Relaxed structures: La2VCrO6

In La2VCrO6, every La atom was replaced by Nd or Lu. Each began in the structure of La2VCrO6, and the atoms and the lattice relaxed within its symmetry.

Lu2VCrO6 (P4/mmm), held on the lattice of La2VCrO6, spin-polarized, relaxed in PBE (VASP):
{"group": "P4/mmm", "cell": {"a": 3.893, "c": 7.869}, "sites": [["Cr", "1d", 0.5, 0.5, 0.5], ["Lu", "2g", 0, 0, 0.2577], ["O", "2e", 0, 0.5, 0.5], ["O", "2f", 0, 0.5, 0], ["O", "2h", 0.5, 0.5, 0.2532], ["V", "1c", 0.5, 0.5, 0]]}
